Relaxed structures: CdCuOS

Biaxial strain was applied to CdCuOS in the (100) plane. Positive strain is tensile. Indices refer to the conventional cell of the ordered crystal (P4/nmm). The atoms and the rest of the lattice relaxed, so that the only stress is the imposed one.

CdCuOS (P4/nmm), relaxed in r2SCAN (our DFT code):
{"group": "P4/nmm", "origin": 2, "cell": {"a": 3.805, "c": 8.958}, "sites": [["Cd", "2c", 0.25, 0.25, 0.6414], ["Cu", "2c", 0.25, 0.25, 0.0385], ["O", "2a", 0.25, 0.75, 0], ["S", "2c", 0.25, 0.25, 0.3409]]}

CdCuOS (P4/nmm), relaxed in r2SCAN+SOC (our DFT code):
{"group": "P4/nmm", "origin": 2, "cell": {"a": 3.805, "c": 8.956}, "sites": [["Cd", "2c", 0.25, 0.25, 0.6414], ["Cu", "2c", 0.25, 0.25, 0.0383], ["O", "2a", 0.25, 0.75, 0], ["S", "2c", 0.25, 0.25, 0.341]]}

CdCuOS (P4/nmm), relaxed in HSE03 (our DFT code) (doubtful: it relaxed to a cell whose proportions differ from the given one's by over 8%):
{"group": "P4/nmm", "origin": 2, "cell": {"a": 3.815, "c": 9.814}, "sites": [["Cd", "2c", 0.25, 0.25, 0.6219], ["Cu", "2c", 0.25, 0.25, 0.0214], ["O", "2a", 0.25, 0.75, 0], ["S", "2c", 0.25, 0.25, 0.3513]]}

CdCuOS (P4/nmm), relaxed in optB88-vdW (SIESTA):
{"group": "P4/nmm", "origin": 2, "cell": {"a": 3.844, "c": 8.942}, "sites": [["Cd", "2c", 0.25, 0.25, 0.6465], ["Cu", "2c", 0.25, 0.25, 0.052], ["O", "2a", 0.25, 0.75, 0], ["S", "2c", 0.25, 0.25, 0.3417]]}

CdCuOS (P4/nmm), -1.5% biaxial strain in the (100) plane, relaxed in r2SCAN (our DFT code):
{"group": "Pmmn", "origin": 2, "cell": {"a": 3.748, "b": 3.843, "c": 8.823}, "sites": [["Cd", "2b", 0.25, 0.75, 0.3549], ["Cu", "2b", 0.25, 0.75, 0.9603], ["O", "2a", 0.25, 0.25, 0.9935], ["S", "2b", 0.25, 0.75, 0.6596]]}

CdCuOS (P4/nmm), -1.5% biaxial strain in the (100) plane, relaxed in PBEsol (our DFT code):
{"group": "Pmmn", "origin": 2, "cell": {"a": 3.713, "b": 3.811, "c": 8.755}, "sites": [["Cd", "2b", 0.25, 0.75, 0.3568], ["Cu", "2b", 0.25, 0.75, 0.9495], ["O", "2a", 0.25, 0.25, 0.9945], ["S", "2b", 0.25, 0.75, 0.6617]]}

CdCuOS (P4/nmm), -1.5% biaxial strain in the (100) plane, relaxed in r2SCAN+SOC (our DFT code):
{"group": "Pmmn", "origin": 2, "cell": {"a": 3.748, "b": 3.843, "c": 8.822}, "sites": [["Cd", "2b", 0.25, 0.75, 0.355], ["Cu", "2b", 0.25, 0.75, 0.9604], ["O", "2a", 0.25, 0.25, 0.9934], ["S", "2b", 0.25, 0.75, 0.6597]]}

CdCuOS (P4/nmm), -1.5% biaxial strain in the (100) plane, relaxed in HSE06 (our DFT code):
{"group": "Pmmn", "origin": 2, "cell": {"a": 3.756, "b": 3.843, "c": 9.681}, "sites": [["Cd", "2b", 0.25, 0.75, 0.3759], ["Cu", "2b", 0.25, 0.75, 0.9768], ["O", "2a", 0.25, 0.25, 0.9925], ["S", "2b", 0.25, 0.75, 0.6505]]}

CdCuOS (P4/nmm), -1.5% biaxial strain in the (100) plane, relaxed in optB88-vdW (SIESTA):
{"group": "Pmmn", "origin": 2, "cell": {"a": 3.786, "b": 3.892, "c": 8.809}, "sites": [["Cd", "2b", 0.25, 0.75, 0.3467], ["Cu", "2b", 0.25, 0.75, 0.9471], ["O", "2a", 0.25, 0.25, 0.9897], ["S", "2b", 0.25, 0.75, 0.657]]}

CdCuOS (P4/nmm), -0.75% biaxial strain in the (100) plane, relaxed in r2SCAN (our DFT code):
{"group": "Pmmn", "origin": 2, "cell": {"a": 3.777, "b": 3.825, "c": 8.89}, "sites": [["Cd", "2b", 0.25, 0.75, 0.3568], ["Cu", "2b", 0.25, 0.75, 0.9609], ["O", "2a", 0.25, 0.25, 0.9963], ["S", "2b", 0.25, 0.75, 0.6595]]}

CdCuOS (P4/nmm), -0.75% biaxial strain in the (100) plane, relaxed in r2SCAN+SOC (our DFT code):
{"group": "Pmmn", "origin": 2, "cell": {"a": 3.777, "b": 3.825, "c": 8.89}, "sites": [["Cd", "2b", 0.25, 0.75, 0.3569], ["Cu", "2b", 0.25, 0.75, 0.9611], ["O", "2a", 0.25, 0.25, 0.9961], ["S", "2b", 0.25, 0.75, 0.6594]]}

CdCuOS (P4/nmm), -0.75% biaxial strain in the (100) plane, relaxed in HSE06 (our DFT code):
{"group": "Pmmn", "origin": 2, "cell": {"a": 3.785, "b": 3.829, "c": 9.754}, "sites": [["Cd", "2b", 0.25, 0.75, 0.3771], ["Cu", "2b", 0.25, 0.75, 0.9785], ["O", "2a", 0.25, 0.25, 0.9969], ["S", "2b", 0.25, 0.75, 0.6495]]}

CdCuOS (P4/nmm), -0.75% biaxial strain in the (100) plane, relaxed in optB88-vdW (SIESTA):
{"group": "Pmmn", "origin": 2, "cell": {"a": 3.815, "b": 3.868, "c": 8.876}, "sites": [["Cd", "2b", 0.25, 0.75, 0.3507], ["Cu", "2b", 0.25, 0.75, 0.9477], ["O", "2a", 0.25, 0.25, 0.995], ["S", "2b", 0.25, 0.75, 0.6578]]}

CdCuOS (P4/nmm), +0.75% biaxial strain in the (100) plane, relaxed in r2SCAN (our DFT code):
{"group": "Pmmn", "origin": 2, "cell": {"a": 3.787, "b": 3.834, "c": 9.025}, "sites": [["Cd", "2b", 0.25, 0.75, 0.3603], ["Cu", "2b", 0.25, 0.75, 0.9626], ["O", "2a", 0.25, 0.25, 0.9968], ["S", "2b", 0.25, 0.75, 0.6586]]}

CdCuOS (P4/nmm), +0.75% biaxial strain in the (100) plane, relaxed in r2SCAN+SOC (our DFT code):
{"group": "Pmmn", "origin": 2, "cell": {"a": 3.786, "b": 3.834, "c": 9.024}, "sites": [["Cd", "2b", 0.25, 0.75, 0.3604], ["Cu", "2b", 0.25, 0.75, 0.9628], ["O", "2a", 0.25, 0.25, 0.9966], ["S", "2b", 0.25, 0.75, 0.6586]]}

CdCuOS (P4/nmm), +0.75% biaxial strain in the (100) plane, relaxed in HSE06 (our DFT code):
{"group": "Pmmn", "origin": 2, "cell": {"a": 3.797, "b": 3.842, "c": 9.902}, "sites": [["Cd", "2b", 0.25, 0.75, 0.3797], ["Cu", "2b", 0.25, 0.75, 0.9813], ["O", "2a", 0.25, 0.25, 0.9967], ["S", "2b", 0.25, 0.75, 0.6472]]}

CdCuOS (P4/nmm), +0.75% biaxial strain in the (100) plane, relaxed in optB88-vdW (SIESTA):
{"group": "Pmmn", "origin": 2, "cell": {"a": 3.82, "b": 3.873, "c": 9.01}, "sites": [["Cd", "2b", 0.25, 0.75, 0.3559], ["Cu", "2b", 0.25, 0.75, 0.9485], ["O", "2a", 0.25, 0.25, 0.996], ["S", "2b", 0.25, 0.75, 0.6586]]}

CdCuOS (P4/nmm), +1.5% biaxial strain in the (100) plane, relaxed in r2SCAN (our DFT code):
{"group": "Pmmn", "origin": 2, "cell": {"a": 3.771, "b": 3.862, "c": 9.092}, "sites": [["Cd", "2b", 0.25, 0.75, 0.362], ["Cu", "2b", 0.25, 0.75, 0.9638], ["O", "2a", 0.25, 0.25, 0.9949], ["S", "2b", 0.25, 0.75, 0.6581]]}

CdCuOS (P4/nmm), +1.5% biaxial strain in the (100) plane, relaxed in PBEsol (our DFT code):
{"group": "Pmmn", "origin": 2, "cell": {"a": 3.733, "b": 3.826, "c": 9.021}, "sites": [["Cd", "2b", 0.25, 0.75, 0.3645], ["Cu", "2b", 0.25, 0.75, 0.952], ["O", "2a", 0.25, 0.25, 0.9963], ["S", "2b", 0.25, 0.75, 0.6617]]}

CdCuOS (P4/nmm), +1.5% biaxial strain in the (100) plane, relaxed in r2SCAN+SOC (our DFT code):
{"group": "Pmmn", "origin": 2, "cell": {"a": 3.77, "b": 3.862, "c": 9.091}, "sites": [["Cd", "2b", 0.25, 0.75, 0.3621], ["Cu", "2b", 0.25, 0.75, 0.964], ["O", "2a", 0.25, 0.25, 0.9947], ["S", "2b", 0.25, 0.75, 0.658]]}

CdCuOS (P4/nmm), +1.5% biaxial strain in the (100) plane, relaxed in HSE03 (our DFT code):
{"group": "Pmmn", "origin": 2, "cell": {"a": 3.787, "b": 3.873, "c": 9.962}, "sites": [["Cd", "2b", 0.25, 0.75, 0.3805], ["Cu", "2b", 0.25, 0.75, 0.9814], ["O", "2a", 0.25, 0.25, 0.9959], ["S", "2b", 0.25, 0.75, 0.6464]]}

CdCuOS (P4/nmm), +1.5% biaxial strain in the (100) plane, relaxed in HSE06 (our DFT code):
{"group": "Pmmn", "origin": 2, "cell": {"a": 3.783, "b": 3.871, "c": 9.975}, "sites": [["Cd", "2b", 0.25, 0.75, 0.3809], ["Cu", "2b", 0.25, 0.75, 0.9822], ["O", "2a", 0.25, 0.25, 0.995], ["S", "2b", 0.25, 0.75, 0.6461]]}

CdCuOS (P4/nmm), +1.5% biaxial strain in the (100) plane, relaxed in optB88-vdW (SIESTA):
{"group": "Pmmn", "origin": 2, "cell": {"a": 3.802, "b": 3.901, "c": 9.077}, "sites": [["Cd", "2b", 0.25, 0.75, 0.3588], ["Cu", "2b", 0.25, 0.75, 0.9492], ["O", "2a", 0.25, 0.25, 0.9939], ["S", "2b", 0.25, 0.75, 0.6591]]}

CdCuOS (P4/nmm), +1.5% biaxial strain in the (100) plane, other dimensions held, relaxed in r2SCAN (our DFT code):
{"group": "Pmmn", "origin": 2, "cell": {"a": 3.805, "b": 3.862, "c": 9.092}, "sites": [["Cd", "2b", 0.25, 0.75, 0.3625], ["Cu", "2b", 0.25, 0.75, 0.9653], ["O", "2a", 0.25, 0.25, 0.9967], ["S", "2b", 0.25, 0.75, 0.6577]]}

CdCuOS (P4/nmm), +1.5% biaxial strain in the (100) plane, other dimensions held, relaxed in r2SCAN+SOC (our DFT code):
{"group": "Pmmn", "origin": 2, "cell": {"a": 3.805, "b": 3.862, "c": 9.091}, "sites": [["Cd", "2b", 0.25, 0.75, 0.3626], ["Cu", "2b", 0.25, 0.75, 0.9656], ["O", "2a", 0.25, 0.25, 0.9966], ["S", "2b", 0.25, 0.75, 0.6577]]}

CdCuOS (P4/nmm), +1.5% biaxial strain in the (100) plane, other dimensions held, relaxed in HSE06 (our DFT code):
{"group": "Pmmn", "origin": 2, "cell": {"a": 3.814, "b": 3.871, "c": 9.975}, "sites": [["Cd", "2b", 0.25, 0.75, 0.3812], ["Cu", "2b", 0.25, 0.75, 0.9839], ["O", "2a", 0.25, 0.25, 0.997], ["S", "2b", 0.25, 0.75, 0.6458]]}

CdCuOS (P4/nmm), +1.5% biaxial strain in the (100) plane, other dimensions held, relaxed in optB88-vdW (SIESTA):
{"group": "Pmmn", "origin": 2, "cell": {"a": 3.844, "b": 3.901, "c": 9.077}, "sites": [["Cd", "2b", 0.25, 0.75, 0.3596], ["Cu", "2b", 0.25, 0.75, 0.951], ["O", "2a", 0.25, 0.25, 0.9965], ["S", "2b", 0.25, 0.75, 0.6589]]}
